Gd2In2Se5S (Cm)

This crystal was derived from YInSe3 (P3m1) by replacing 16.7% of the Se by S in an ordered pattern, then replacing Y by Gd.

How was it computed?
rVV10: plane-wave DFT, gave the structure
HSE06+D3(BJ): hybrid DFT, relaxed for itself

Computing times, on virtual CPUs of a shared AMD EPYC server
Method | k-points | One run
rVV10 | 6×4×6 | 4.5 min on 2 CPUs
r2SCAN+D3(BJ) | 6×4×6 | 2.6 min on 4 CPUs
r2SCAN0 | 3×2×3 | 3.6 min on 4 CPUs
HSE06+D3(BJ) | 4×3×4 | 5.7 min on 6 CPUs
One run is the wall time to compute the 10-atom cell from scratch, at fixed geometry with those k-points, plus any analysis of its bands, orbitals and charges, which differs between methods. Semilocal runs correct the energies, forces and stresses of HSE06+D3(BJ) for a coarse k-mesh, and a single run's time leaves them out.

The formation energy's elemental references include the S8 molecule. rVV10: Without U the 4f levels lie too near the Fermi level. HSE06+D3(BJ): An open 4f shell can settle in one of several states, which need not be the lowest. HSE06+D3(BJ): In tests on layered crystals, this functional made a layer's own lattice about 1% too small, and put the layers about 3% too close. The HSE06+D3(BJ) k-mesh is coarse, which can put its gap about 0.05 eV off. Bulk Gd2In2Se5S was computed with parallel spins. At its relaxed geometry under rVV10, the lower of two antiparallel starts ends within 15 meV per magnetic atom, so the true order is left open. The geometry comes from the rVV10 functional, which tends to make lattice constants too large, by up to about 3%.

Where are the atoms?
data_Gd2In2Se5S
_symmetry_space_group_name_H-M 'Cm'
_symmetry_Int_Tables_number 8
_cell_length_a 20.427
_cell_length_b 4.212
_cell_length_c 7.291
_cell_angle_alpha 90
_cell_angle_beta 110.89
_cell_angle_gamma 90
loop_
_atom_site_label
_atom_site_fract_x
_atom_site_fract_y
_atom_site_fract_z
S1 0.7292 0 0.7288
Se1 0.2189 0 0.2179
Se2 0.4148 0 0.7493
Se3 0.9152 0 0.2489
Se4 0.5803 0 0.2482
Se5 0.0809 0 0.747
Gd1 0.0046 0 0.0045
Gd2 0.5047 0 0.5059
In1 0.2787 0 0.6146
In2 0.7793 0 0.1083

What does the calculation predict?
Band gap (eV): rVV10 gives 0.18, HSE06+D3(BJ) gives 1.17
Formation energy (eV/atom): rVV10 gives −1.174, HSE06+D3(BJ) gives −1.347
Spin moment per atom (μB): rVV10 gives 1.40, HSE06+D3(BJ) gives 1.40
Volume per atom (Å³): rVV10 gives 29.31, HSE06+D3(BJ) gives 27.28

The rVV10 gap is so narrow that the bands may be crossed or inverted. r2SCAN0 typically makes a semiconductor's gap 0.7 eV too wide. The hybrid r2SCAN0 in a DFT program disagrees on the band gap, giving 1.88 eV.

What is known of its stability?
At 0 K, rVV10 finds no imaginary vibration at the zone centre.